Relaxed structures: MgCo4Ge6

Films of MgCo4Ge6 with (001) faces were cut to different thicknesses. Each has the bulk's composition, and bare surfaces. Indices refer to the conventional cell of the ordered crystal (I-42m). The in-plane lattice was held at the bulk's, and all atoms relaxed.

The (001) surface of MgCo4Ge6 (I-42m), 4.3 Å film, relaxed in r2SCAN:
11
Lattice="6.1033 0 0 0 6.1033 0 0 0 16.5466" pbc="T T F"
Ge 5.137 0.966 6.419
Ge 0.966 5.137 6.419
Co 1.083 1.083 7.731
Co 5.021 5.021 7.731
Ge 3.052 0 8.273
Ge 0 3.052 8.273
Mg 3.052 3.052 8.273
Co 5.021 1.083 8.816
Co 1.083 5.021 8.816
Ge 0.966 0.966 10.127
Ge 5.137 5.137 10.127

The (001) surface of MgCo4Ge6 (I-42m), 4.3 Å film, relaxed in PBEsol:
11
Lattice="6.081 0 0 0 6.081 0 0 0 16.5466" pbc="T T F"
Ge 5.097 0.984 6.426
Ge 0.984 5.097 6.426
Co 1.072 1.072 7.711
Co 5.009 5.009 7.711
Ge 3.04 0 8.273
Ge 0 3.04 8.273
Mg 3.04 3.04 8.273
Co 5.009 1.072 8.835
Co 1.072 5.009 8.835
Ge 0.984 0.984 10.12
Ge 5.097 5.097 10.12

The (001) surface of MgCo4Ge6 (I-42m), 8.6 Å film, relaxed in r2SCAN:
22
Lattice="6.1033 0 0 0 6.1033 0 0 0 20.8417" pbc="T T F"
Ge 5.14 0.963 6.358
Ge 0.963 5.14 6.358
Co 0.989 0.989 7.724
Co 5.114 5.114 7.724
Mg 3.052 3.052 8.014
Ge 3.052 0 8.078
Ge 0 3.052 8.078
Co 4.955 1.148 8.934
Co 1.148 4.955 8.934
Ge 0.993 0.993 10.061
Ge 5.11 5.11 10.061
Ge 4.045 2.058 10.78
Ge 2.058 4.045 10.78
Co 1.903 1.903 11.908
Co 4.2 4.2 11.908
Mg 0 0 12.828
Ge 3.052 0 12.763
Ge 0 3.052 12.763
Co 4.041 2.062 13.117
Co 2.062 4.041 13.117
Ge 2.088 2.088 14.484
Ge 4.015 4.015 14.484

The (001) surface of MgCo4Ge6 (I-42m), 8.6 Å film, relaxed in PBEsol:
22
Lattice="6.081 0 0 0 6.081 0 0 0 20.8417" pbc="T T F"
Ge 5.11 0.971 6.361
Ge 0.971 5.11 6.361
Co 1 1 7.707
Co 5.081 5.081 7.707
Mg 3.04 3.04 7.998
Ge 3.04 0 8.075
Ge 0 3.04 8.075
Co 4.975 1.106 8.945
Co 1.106 4.975 8.945
Ge 1.032 1.032 10.054
Ge 5.049 5.049 10.054
Ge 4.073 2.008 10.787
Ge 2.008 4.073 10.787
Co 1.934 1.934 11.897
Co 4.147 4.147 11.897
Mg 0 0 12.844
Ge 3.04 0 12.767
Ge 0 3.04 12.767
Co 4.04 2.041 13.135
Co 2.041 4.04 13.135
Ge 2.07 2.07 14.481
Ge 4.011 4.011 14.481
